Relaxed structures: NbAl3

In NbAl3, one Al atom in 27 (site 2 of 2) was replaced by Sc, Rh or Ta. All runs used one cell of 36 atoms, in which the atoms and the lattice relaxed.

Sc substituting for Al (site 2 of 2) in NbAl3 (I4/mmm), 1 in 27, relaxed in r2SCAN:
{"group": "I-4m2", "cell": {"a": 11.561, "c": 8.633}, "sites": [["Al", "2a", 0, 0, 0], ["Al", "2c", 0, 0.5, 0.25], ["Al", "8g", 0.1661, 0.1661, 0], ["Al", "8g", 0.1705, 0.1705, 0.5], ["Al", "8h", 0.1664, 0.3336, 0.75], ["Al", "8i", 0, 0.1669, 0.2466], ["Al", "8i", 0, 0.3311, 0.4985], ["Al", "8i", 0, 0.3343, 0.9988], ["Nb", "2d", 0, 0.5, 0.75], ["Nb", "8h", 0.1664, 0.3336, 0.25], ["Nb", "8i", 0, 0.1686, 0.7524], ["Sc", "2b", 0, 0, 0.5]]}

Sc substituting for Al (site 2 of 2) in NbAl3 (I4/mmm), 1 in 27, relaxed in PBEsol:
{"group": "I-4m2", "cell": {"a": 11.526, "c": 8.617}, "sites": [["Al", "2b", 0, 0, 0.5], ["Al", "2d", 0, 0.5, 0.75], ["Al", "8g", 0.166, 0.166, 0.5], ["Al", "8g", 0.1702, 0.1702, 0], ["Al", "8h", 0.1664, 0.3336, 0.25], ["Al", "8i", 0, 0.1667, 0.7478], ["Al", "8i", 0, 0.3314, 0.9985], ["Al", "8i", 0, 0.3341, 0.4989], ["Nb", "2c", 0, 0.5, 0.25], ["Nb", "8h", 0.1665, 0.3335, 0.75], ["Nb", "8i", 0, 0.1685, 0.2521], ["Sc", "2a", 0, 0, 0]]}

Sc substituting for Al (site 2 of 2) in NbAl3 (I4/mmm), 1 in 27, relaxed in r2SCAN+SOC:
{"group": "I-4m2", "cell": {"a": 11.561, "c": 8.633}, "sites": [["Al", "2b", 0, 0, 0.5], ["Al", "2d", 0, 0.5, 0.75], ["Al", "8g", 0.1661, 0.1661, 0.5], ["Al", "8g", 0.1705, 0.1705, 0], ["Al", "8h", 0.1664, 0.3336, 0.25], ["Al", "8i", 0, 0.1669, 0.7467], ["Al", "8i", 0, 0.3311, 0.9985], ["Al", "8i", 0, 0.3343, 0.4988], ["Nb", "2c", 0, 0.5, 0.25], ["Nb", "8h", 0.1664, 0.3336, 0.75], ["Nb", "8i", 0, 0.1686, 0.2525], ["Sc", "2a", 0, 0, 0]]}

Rh substituting for Al (site 2 of 2) in NbAl3 (I4/mmm), 1 in 27, relaxed in r2SCAN:
{"group": "I-4m2", "cell": {"a": 11.456, "c": 8.661}, "sites": [["Al", "2a", 0, 0, 0], ["Al", "2c", 0, 0.5, 0.25], ["Al", "8g", 0.1611, 0.1611, 0.5], ["Al", "8g", 0.1678, 0.1678, 0], ["Al", "8h", 0.1671, 0.3329, 0.75], ["Al", "8i", 0, 0.1602, 0.2672], ["Al", "8i", 0, 0.332, 0.0045], ["Al", "8i", 0, 0.3347, 0.4995], ["Nb", "2d", 0, 0.5, 0.75], ["Nb", "8h", 0.1665, 0.3335, 0.25], ["Nb", "8i", 0, 0.1715, 0.7558], ["Rh", "2b", 0, 0, 0.5]]}

Rh substituting for Al (site 2 of 2) in NbAl3 (I4/mmm), 1 in 27, relaxed in PBEsol:
{"group": "I-4m2", "cell": {"a": 11.425, "c": 8.644}, "sites": [["Al", "2b", 0, 0, 0.5], ["Al", "2d", 0, 0.5, 0.75], ["Al", "8g", 0.161, 0.161, 0], ["Al", "8g", 0.1678, 0.1678, 0.5], ["Al", "8h", 0.1671, 0.3329, 0.25], ["Al", "8i", 0, 0.16, 0.7669], ["Al", "8i", 0, 0.3319, 0.5046], ["Al", "8i", 0, 0.3348, 0.9995], ["Nb", "2c", 0, 0.5, 0.25], ["Nb", "8h", 0.1665, 0.3335, 0.75], ["Nb", "8i", 0, 0.1716, 0.2557], ["Rh", "2a", 0, 0, 0]]}

Rh substituting for Al (site 2 of 2) in NbAl3 (I4/mmm), 1 in 27, relaxed in r2SCAN+SOC:
{"group": "I-4m2", "cell": {"a": 11.455, "c": 8.661}, "sites": [["Al", "2b", 0, 0, 0.5], ["Al", "2d", 0, 0.5, 0.75], ["Al", "8g", 0.1611, 0.1611, 0], ["Al", "8g", 0.1678, 0.1678, 0.5], ["Al", "8h", 0.167, 0.333, 0.25], ["Al", "8i", 0, 0.1602, 0.7672], ["Al", "8i", 0, 0.332, 0.5046], ["Al", "8i", 0, 0.3347, 0.9995], ["Nb", "2c", 0, 0.5, 0.25], ["Nb", "8h", 0.1665, 0.3335, 0.75], ["Nb", "8i", 0, 0.1715, 0.2558], ["Rh", "2a", 0, 0, 0]]}

Ta substituting for Al (site 2 of 2) in NbAl3 (I4/mmm), 1 in 27, relaxed in r2SCAN:
{"group": "I-4m2", "cell": {"a": 11.566, "c": 8.585}, "sites": [["Al", "2b", 0, 0, 0.5], ["Al", "2d", 0, 0.5, 0.75], ["Al", "8g", 0.1663, 0.1663, 0.5], ["Al", "8g", 0.1694, 0.1694, 0], ["Al", "8h", 0.1669, 0.3331, 0.25], ["Al", "8i", 0, 0.1674, 0.7538], ["Al", "8i", 0, 0.3335, 0.5], ["Al", "8i", 0, 0.3339, 0.9977], ["Nb", "2c", 0, 0.5, 0.25], ["Nb", "8h", 0.1663, 0.3337, 0.75], ["Nb", "8i", 0, 0.1661, 0.2471], ["Ta", "2a", 0, 0, 0]]}

Ta substituting for Al (site 2 of 2) in NbAl3 (I4/mmm), 1 in 27, relaxed in PBEsol:
{"group": "I-4m2", "cell": {"a": 11.532, "c": 8.572}, "sites": [["Al", "2b", 0, 0, 0.5], ["Al", "2d", 0, 0.5, 0.75], ["Al", "8g", 0.1662, 0.1662, 0.5], ["Al", "8g", 0.1692, 0.1692, 0], ["Al", "8h", 0.1669, 0.3331, 0.25], ["Al", "8i", 0, 0.1672, 0.754], ["Al", "8i", 0, 0.3333, 0.5], ["Al", "8i", 0, 0.3341, 0.9976], ["Nb", "2c", 0, 0.5, 0.25], ["Nb", "8h", 0.1663, 0.3337, 0.75], ["Nb", "8i", 0, 0.1662, 0.2468], ["Ta", "2a", 0, 0, 0]]}

Ta substituting for Al (site 2 of 2) in NbAl3 (I4/mmm), 1 in 27, relaxed in r2SCAN+SOC:
{"group": "I-4m2", "cell": {"a": 11.565, "c": 8.585}, "sites": [["Al", "2b", 0, 0, 0.5], ["Al", "2d", 0, 0.5, 0.75], ["Al", "8g", 0.1663, 0.1663, 0.5], ["Al", "8g", 0.1693, 0.1693, 0], ["Al", "8h", 0.1669, 0.3331, 0.25], ["Al", "8i", 0, 0.1674, 0.7538], ["Al", "8i", 0, 0.3335, 0.5], ["Al", "8i", 0, 0.3339, 0.9977], ["Nb", "2c", 0, 0.5, 0.25], ["Nb", "8h", 0.1663, 0.3337, 0.75], ["Nb", "8i", 0, 0.1662, 0.2472], ["Ta", "2a", 0, 0, 0]]}
